Relaxed structures: HfZr2Pt4Sb4

In HfZr2Pt4Sb4, one Pt atom in 12 was replaced by Co, Cu or Rh. All runs used one cell of 33 atoms, in which the atoms and the lattice relaxed.

HfZr2Pt4Sb4 (Fmm2), relaxed in r2SCAN:
{"group": "Fmm2", "cell": {"a": 9.01, "b": 9.011, "c": 12.529}, "sites": [["Hf", "4a", 0, 0, 0], ["Pt", "8c", 0, 0.2342, 0.8701], ["Pt", "8d", 0.2342, 0, 0.1298], ["Sb", "4a", 0, 0, 0.2662], ["Sb", "4a", 0, 0, 0.7339], ["Sb", "8b", 0.25, 0.25, 0], ["Zr", "8b", 0.25, 0.25, 0.25]]}

HfZr2Pt4Sb4 (Fmm2), relaxed in PBEsol:
{"group": "Fmm2", "cell": {"a": 8.954, "b": 8.955, "c": 12.453}, "sites": [["Hf", "4a", 0, 0, 0], ["Pt", "8c", 0, 0.2349, 0.1296], ["Pt", "8d", 0.2349, 0, 0.8704], ["Sb", "4a", 0, 0, 0.2662], ["Sb", "4a", 0, 0, 0.7338], ["Sb", "8b", 0.25, 0.25, 0.5], ["Zr", "8b", 0.25, 0.25, 0.25]]}

HfZr2Pt4Sb4 (Fmm2), relaxed in r2SCAN+rVV10:
{"group": "Fmm2", "cell": {"a": 8.978, "b": 8.979, "c": 12.482}, "sites": [["Hf", "4a", 0, 0, 0], ["Pt", "8c", 0, 0.2346, 0.1296], ["Pt", "8d", 0.2346, 0, 0.8704], ["Sb", "4a", 0, 0, 0.2663], ["Sb", "4a", 0, 0, 0.7336], ["Sb", "8b", 0.25, 0.25, 0.5], ["Zr", "8b", 0.25, 0.25, 0.25]]}

HfZr2Pt4Sb4 (started in Fmm2), relaxed in HSE06:
{"group": "I-42m", "cell": {"a": 6.348, "c": 12.493}, "sites": [["Hf", "2a", 0, 0, 0], ["Pt", "8i", 0.2357, 0.2357, 0.1298], ["Sb", "4c", 0, 0.5, 0], ["Sb", "4e", 0, 0, 0.2651], ["Zr", "4d", 0, 0.5, 0.25]]}

Co substituting for Pt in HfZr2Pt4Sb4 (Fmm2), 1 in 12, spin-polarized, relaxed in r2SCAN:
33
Lattice="-3.183 3.183 6.2737 3.1584 -3.1584 6.2487 12.6638 6.3224 -0.0125" pbc="T T T"
Pt 4.822 1.469 1.607
Pt 7.808 4.856 1.616
Sb 3.142 3.153 2.93
Sb 9.51 3.181 2.917
Zr 3.105 -0.051 3.092
Zr 6.309 3.171 3.116
Zr 9.497 6.354 3.137
Sb 0.046 -0.046 3.232
Pt 1.647 1.672 4.641
Pt 8.002 1.696 4.623
Pt 4.627 4.662 4.636
Pt 10.992 4.676 4.628
Sb 3.163 -0.006 6.245
Sb 9.48 0.004 6.241
Hf 9.49 3.199 6.244
Sb 12.67 3.16 6.233
Hf -3.137 3.137 6.347
Sb -0.079 3.056 6.321
Hf 3.123 3.174 6.257
Sb 6.319 3.184 6.254
Sb 9.607 6.401 6.309
Pt 1.651 -1.651 7.875
Co -1.704 1.704 7.937
Pt 4.625 1.697 7.877
Pt 8.011 4.683 7.868
Sb -0.068 0.068 9.131
Zr 3.127 0.008 9.398
Zr 6.31 3.196 9.377
Zr 9.532 6.4 9.353
Sb 3.127 3.176 9.599
Sb 9.488 3.196 9.587
Pt 1.456 1.474 10.916
Pt 11.19 4.866 10.903

Co substituting for Pt in HfZr2Pt4Sb4 (Fmm2), 1 in 12, spin-polarized, relaxed in PBEsol:
33
Lattice="-3.1665 3.1665 6.2395 3.1358 -3.1358 6.2083 12.5819 6.2796 -0.0156" pbc="T T T"
Pt 4.784 1.462 1.591
Pt 7.758 4.823 1.604
Sb 3.118 3.132 2.91
Sb 9.45 3.161 2.894
Zr 3.083 -0.05 3.073
Zr 6.264 3.151 3.095
Zr 9.433 6.313 3.118
Sb 0.044 -0.044 3.215
Pt 1.63 1.657 4.616
Pt 7.946 1.683 4.592
Pt 4.596 4.636 4.608
Pt 10.925 4.65 4.601
Sb 3.142 -0.005 6.206
Sb 9.418 0.005 6.199
Sb 12.587 3.138 6.191
Hf 3.097 3.157 6.219
Sb 6.275 3.164 6.215
Hf 9.425 3.182 6.203
Sb -0.083 3.031 6.286
Hf -3.122 3.122 6.315
Sb 9.551 6.362 6.271
Pt 1.633 -1.633 7.824
Pt 4.593 1.688 7.828
Pt 7.954 4.662 7.815
Co -1.696 1.696 7.891
Sb -0.074 0.074 9.067
Zr 3.102 0.013 9.341
Zr 6.264 3.182 9.319
Zr 9.465 6.363 9.297
Sb 3.1 3.159 9.544
Sb 9.423 3.18 9.528
Pt 11.112 4.835 10.838
Pt 1.445 1.47 10.854

Co substituting for Pt in HfZr2Pt4Sb4 (Fmm2), 1 in 12, spin-polarized, relaxed in r2SCAN+rVV10:
33
Lattice="-3.1756 3.1756 6.2521 3.1458 -3.1458 6.2219 12.618 6.2966 -0.0151" pbc="T T T"
Pt 4.8 1.465 1.595
Pt 7.779 4.836 1.608
Sb 3.128 3.142 2.915
Sb 9.476 3.169 2.9
Zr 3.092 -0.051 3.08
Zr 6.282 3.159 3.103
Zr 9.461 6.33 3.124
Sb 0.044 -0.044 3.222
Pt 1.637 1.664 4.626
Pt 7.969 1.689 4.604
Pt 4.608 4.649 4.619
Pt 10.954 4.66 4.611
Sb 3.152 -0.005 6.219
Sb 9.444 0.003 6.213
Sb 12.623 3.144 6.204
Hf 3.107 3.166 6.232
Sb 6.293 3.173 6.228
Hf 9.452 3.189 6.217
Sb -0.082 3.043 6.298
Hf -3.13 3.13 6.326
Sb 9.575 6.378 6.283
Pt 1.64 -1.64 7.839
Pt 4.607 1.694 7.845
Pt 7.978 4.673 7.832
Co -1.701 1.701 7.908
Sb -0.071 0.071 9.089
Zr 6.283 3.19 9.34
Zr 9.494 6.38 9.317
Zr 3.112 0.012 9.361
Sb 3.11 3.168 9.565
Sb 9.45 3.187 9.55
Pt 1.45 1.473 10.876
Pt 11.145 4.847 10.861

Cu substituting for Pt in HfZr2Pt4Sb4 (Fmm2), 1 in 12, relaxed in r2SCAN:
33
Lattice="-3.1759 3.1759 6.2603 3.1811 -3.1811 6.2656 12.7051 6.3481 0.0027" pbc="T T T"
Sb 6.341 3.175 0.011
Pt 4.849 1.476 1.64
Pt 7.832 4.865 1.629
Sb 3.163 3.176 2.928
Sb 9.529 3.185 2.93
Zr 3.149 -0.028 3.128
Zr 6.346 3.171 3.138
Zr 9.535 6.359 3.137
Sb 0.063 -0.063 3.248
Pt 1.675 1.688 4.65
Pt 4.658 4.663 4.648
Pt 8.042 1.69 4.651
Pt 11.017 4.673 4.652
Sb 3.181 0 6.268
Hf -3.161 3.161 6.283
Sb -0.034 3.162 6.286
Hf 3.165 3.171 6.268
Sb 6.354 3.183 6.274
Hf 9.534 3.183 6.271
Sb 12.705 3.167 6.27
Sb 9.543 6.382 6.289
Cu -1.594 1.594 7.778
Pt 1.689 -1.689 7.885
Pt 4.664 1.692 7.892
Pt 8.053 4.675 7.903
Sb -0.02 0.02 9.153
Zr 3.17 -0.011 9.4
Zr 6.358 3.178 9.401
Zr 9.557 6.375 9.391
Sb 3.174 3.167 9.609
Sb 9.539 3.174 9.611
Pt 1.474 1.479 10.911
Pt 11.226 4.874 10.914

Cu substituting for Pt in HfZr2Pt4Sb4 (Fmm2), 1 in 12, relaxed in PBEsol:
33
Lattice="-3.1585 3.1585 6.2209 3.1618 -3.1618 6.2242 12.6258 6.3055 0.0016" pbc="T T T"
Sb 6.301 3.153 0.01
Pt 4.815 1.467 1.626
Pt 7.786 4.831 1.617
Sb 3.142 3.154 2.906
Sb 9.471 3.164 2.908
Zr 3.125 -0.029 3.106
Zr 6.305 3.15 3.117
Zr 9.475 6.318 3.117
Sb 0.06 -0.06 3.232
Pt 1.658 1.672 4.622
Pt 7.989 1.676 4.621
Pt 4.63 4.637 4.619
Pt 10.954 4.648 4.624
Sb 3.16 -0.002 6.225
Hf -3.142 3.142 6.248
Sb -0.035 3.141 6.246
Sb 12.628 3.145 6.227
Hf 3.143 3.151 6.228
Sb 6.314 3.163 6.232
Hf 9.475 3.163 6.23
Sb 9.485 6.34 6.247
Cu -1.589 1.589 7.735
Pt 1.676 -1.676 7.831
Pt 4.636 1.678 7.839
Pt 8 4.649 7.849
Sb -0.021 0.021 9.091
Zr 3.149 -0.011 9.34
Zr 6.317 3.159 9.34
Zr 9.496 6.339 9.329
Sb 3.151 3.148 9.549
Sb 9.478 3.154 9.551
Pt 1.465 1.471 10.84
Pt 11.155 4.841 10.842

Cu substituting for Pt in HfZr2Pt4Sb4 (Fmm2), 1 in 12, relaxed in r2SCAN+rVV10:
33
Lattice="-3.1628 3.1628 6.2384 3.1685 -3.1685 6.2442 12.6582 6.3269 0.0029" pbc="T T T"
Sb 6.317 3.164 0.012
Pt 4.829 1.473 1.633
Pt 7.805 4.846 1.622
Sb 3.151 3.164 2.916
Sb 9.494 3.176 2.919
Zr 3.136 -0.03 3.113
Zr 6.322 3.16 3.128
Zr 9.499 6.337 3.125
Sb 0.059 -0.059 3.242
Pt 1.664 1.677 4.638
Pt 8.01 1.684 4.638
Pt 4.643 4.648 4.635
Pt 10.981 4.662 4.641
Sb 3.169 0 6.246
Hf 3.153 3.158 6.247
Hf 9.5 3.174 6.25
Sb 12.658 3.158 6.249
Hf -3.145 3.145 6.261
Sb -0.032 3.15 6.264
Sb 6.331 3.173 6.253
Sb 9.508 6.359 6.267
Cu -1.584 1.584 7.746
Pt 1.681 -1.681 7.853
Pt 4.649 1.685 7.863
Pt 8.022 4.661 7.875
Sb -0.019 0.019 9.116
Zr 3.158 -0.01 9.366
Zr 6.335 3.168 9.369
Zr 9.526 6.354 9.354
Sb 3.163 3.156 9.58
Sb 9.502 3.164 9.583
Pt 1.472 1.475 10.876
Pt 11.183 4.855 10.879

Cu substituting for Pt in HfZr2Pt4Sb4 (Fmm2), 1 in 12, relaxed in HSE06:
33
Lattice="-3.1598 3.1598 6.2437 3.1684 -3.1684 6.2524 12.6586 6.3304 0.0043" pbc="T T T"
Sb 6.317 3.166 0.016
Pt 4.824 1.486 1.642
Pt 7.812 4.838 1.627
Sb 3.154 3.166 2.938
Sb 9.493 3.177 2.943
Zr 3.131 -0.031 3.114
Zr 6.324 3.163 3.135
Zr 9.5 6.337 3.127
Sb 0.058 -0.058 3.235
Pt 1.659 1.672 4.641
Pt 8.003 1.677 4.645
Pt 4.653 4.656 4.64
Pt 10.987 4.671 4.645
Sb 3.167 0.001 6.255
Hf -3.144 3.144 6.267
Sb -0.022 3.171 6.266
Hf 3.156 3.158 6.255
Sb 6.333 3.173 6.264
Hf 9.501 3.174 6.259
Sb 12.658 3.163 6.259
Sb 9.488 6.352 6.271
Cu -1.543 1.543 7.715
Pt 1.672 -1.672 7.866
Pt 4.66 1.678 7.875
Pt 8.013 4.666 7.89
Sb -0.013 0.013 9.159
Zr 3.162 -0.01 9.375
Zr 6.336 3.166 9.383
Zr 9.53 6.359 9.362
Sb 3.165 3.155 9.573
Sb 9.504 3.165 9.577
Pt 1.482 1.485 10.887
Pt 11.174 4.848 10.891

Rh substituting for Pt in HfZr2Pt4Sb4 (Fmm2), 1 in 12, relaxed in r2SCAN:
33
Lattice="-3.1813 3.1813 6.2848 3.1737 -3.1737 6.2771 12.7101 6.3552 -0.0039" pbc="T T T"
Pt 4.866 1.49 1.621
Pt 7.84 4.871 1.625
Sb 3.171 3.172 2.938
Sb 9.538 3.184 2.934
Zr 3.155 -0.016 3.125
Zr 6.35 3.183 3.136
Zr 9.534 6.366 3.143
Sb 0.015 -0.015 3.303
Pt 8.039 1.696 4.646
Pt 4.659 4.671 4.65
Pt 11.019 4.675 4.647
Pt 1.68 1.691 4.651
Sb 3.175 -0.001 6.276
Sb 9.527 0.006 6.273
Sb -0.022 3.137 6.306
Hf -3.164 3.164 6.312
Hf 3.165 3.183 6.278
Sb 6.349 3.183 6.276
Hf 9.527 3.19 6.274
Sb 12.711 3.18 6.272
Sb 9.573 6.377 6.302
Pt 1.674 -1.674 7.906
Rh -1.697 1.697 7.934
Pt 4.658 1.697 7.906
Pt 8.038 4.67 7.902
Sb -0.022 0.022 9.21
Zr 3.163 0.002 9.424
Zr 6.346 3.186 9.417
Zr 9.545 6.381 9.406
Sb 3.164 3.181 9.624
Sb 9.529 3.191 9.62
Pt 1.485 1.486 10.941
Pt 11.224 4.871 10.937

Rh substituting for Pt in HfZr2Pt4Sb4 (Fmm2), 1 in 12, relaxed in PBEsol:
33
Lattice="-3.1625 3.1625 6.2486 3.1529 -3.1529 6.2388 12.6303 6.315 -0.0049" pbc="T T T"
Pt 4.83 1.484 1.608
Pt 7.792 4.837 1.613
Sb 3.15 3.153 2.918
Sb 9.477 3.165 2.913
Zr 3.138 -0.013 3.108
Zr 6.309 3.163 3.117
Zr 9.473 6.326 3.124
Sb 0.014 -0.014 3.285
Pt 1.665 1.677 4.626
Pt 7.985 1.682 4.62
Pt 4.633 4.646 4.624
Pt 10.954 4.65 4.621
Sb 3.155 0 6.238
Sb 9.466 0.006 6.234
Hf 3.144 3.164 6.241
Sb 6.309 3.164 6.239
Hf 9.466 3.171 6.236
Sb 12.631 3.16 6.233
Hf -3.146 3.146 6.276
Sb -0.025 3.114 6.27
Sb 9.516 6.339 6.265
Pt 1.659 -1.659 7.855
Rh -1.685 1.685 7.886
Pt 4.631 1.685 7.857
Pt 7.984 4.648 7.851
Sb -0.025 0.025 9.149
Zr 3.142 0.004 9.367
Zr 6.305 3.169 9.361
Zr 9.481 6.34 9.352
Sb 3.143 3.162 9.568
Sb 9.468 3.172 9.563
Pt 1.478 1.481 10.879
Pt 11.15 4.837 10.874

Rh substituting for Pt in HfZr2Pt4Sb4 (Fmm2), 1 in 12, relaxed in r2SCAN+rVV10:
33
Lattice="-3.1713 3.1713 6.2618 3.1618 -3.1618 6.2522 12.6657 6.3326 -0.0048" pbc="T T T"
Pt 4.845 1.488 1.61
Pt 7.814 4.851 1.616
Sb 3.159 3.161 2.924
Sb 9.505 3.174 2.919
Zr 3.145 -0.015 3.113
Zr 6.327 3.172 3.124
Zr 9.5 6.344 3.131
Sb 0.013 -0.013 3.293
Pt 1.671 1.682 4.636
Pt 8.008 1.688 4.63
Pt 4.645 4.658 4.635
Pt 10.984 4.661 4.631
Sb 9.493 0.006 6.247
Hf 9.493 3.18 6.249
Sb 12.666 3.169 6.247
Sb 3.164 -0.001 6.251
Sb -0.023 3.125 6.283
Hf -3.155 3.155 6.289
Hf 3.153 3.173 6.254
Sb 6.326 3.173 6.252
Sb 9.54 6.355 6.278
Pt 1.664 -1.664 7.87
Rh -1.691 1.691 7.903
Pt 4.643 1.69 7.873
Pt 8.007 4.658 7.867
Sb -0.024 0.024 9.172
Zr 3.15 0.004 9.388
Zr 6.322 3.177 9.381
Zr 9.51 6.359 9.37
Sb 3.152 3.171 9.59
Sb 9.495 3.181 9.585
Pt 1.481 1.485 10.902
Pt 11.181 4.851 10.898

Rh substituting for Pt in HfZr2Pt4Sb4 (Fmm2), 1 in 12, relaxed in HSE06:
33
Lattice="-3.1706 3.1706 6.2659 3.158 -3.158 6.2531 12.6707 6.3421 -0.0064" pbc="T T T"
Pt 4.838 1.499 1.611
Pt 7.824 4.849 1.618
Sb 3.161 3.163 2.946
Sb 9.508 3.181 2.939
Zr 3.139 -0.013 3.107
Zr 6.328 3.177 3.122
Zr 9.503 6.352 3.127
Sb 0.011 -0.011 3.285
Pt 1.663 1.675 4.637
Pt 8 1.687 4.628
Pt 4.655 4.67 4.634
Pt 10.995 4.679 4.63
Sb 9.492 0.014 6.247
Hf 9.492 3.187 6.248
Sb 3.165 0.002 6.257
Sb -0.019 3.126 6.289
Hf -3.153 3.153 6.293
Hf 3.155 3.179 6.255
Sb 6.328 3.178 6.253
Sb 12.669 3.177 6.251
Sb 9.545 6.361 6.282
Pt 1.652 -1.652 7.873
Rh -1.689 1.689 7.911
Pt 4.651 1.688 7.877
Pt 8.001 4.674 7.871
Sb -0.025 0.025 9.197
Zr 3.148 0.009 9.387
Zr 6.323 3.185 9.381
Zr 9.513 6.374 9.366
Sb 3.152 3.176 9.579
Sb 9.495 3.19 9.573
Pt 1.487 1.497 10.903
Pt 11.174 4.856 10.896
